Relaxed structures: ZnIn6GeN8

In ZnIn6GeN8, every Ge atom was replaced by Si or Sn. Each began in the structure of ZnIn6GeN8, and the atoms and the lattice relaxed within its symmetry.

ZnIn6GeN8 (P3m1), relaxed in PBE (Quantum ESPRESSO):
{"group": "P3m1", "cell": {"a": 6.975, "c": 5.64}, "sites": [["Ge", "1b", "1/3", "2/3", 0.4972], ["In", "3d", 0.0022, 0.5011, 0.9931], ["In", "3d", 0.3231, 0.1615, 0.5047], ["N", "1a", 0, 0, 0.3597], ["N", "1b", "1/3", "2/3", 0.834], ["N", "3d", 0.032, 0.516, 0.3857], ["N", "3d", 0.3237, 0.1619, 0.8863], ["Zn", "1a", 0, 0, 0]]}

ZnIn6SnN8 (P3m1), relaxed in PBE (Quantum ESPRESSO):
{"group": "P3m1", "cell": {"a": 7.067, "c": 5.714}, "sites": [["In", "3d", 0.3225, 0.1612, 0.5042], ["In", "3d", 0.5026, 0.0052, 0.9924], ["N", "1a", 0, 0, 0.36], ["N", "1b", "1/3", "2/3", 0.8646], ["N", "3d", 0.008, 0.504, 0.3796], ["N", "3d", 0.3222, 0.1611, 0.883], ["Sn", "1b", "1/3", "2/3", 0.497], ["Zn", "1a", 0, 0, 0.0006]]}

ZnIn6SnN8 (P3m1), held on the lattice of ZnIn6GeN8, relaxed in PBE (Quantum ESPRESSO):
{"group": "P3m1", "cell": {"a": 6.975, "c": 5.64}, "sites": [["In", "3d", 0.3225, 0.1613, 0.5039], ["In", "3d", 0.5027, 0.0053, 0.9929], ["N", "1a", 0, 0, 0.3581], ["N", "1b", "1/3", "2/3", 0.8657], ["N", "3d", 0.0074, 0.5037, 0.3798], ["N", "3d", 0.3212, 0.1606, 0.8833], ["Sn", "1b", "1/3", "2/3", 0.4972], ["Zn", "1a", 0, 0, 0.9995]]}
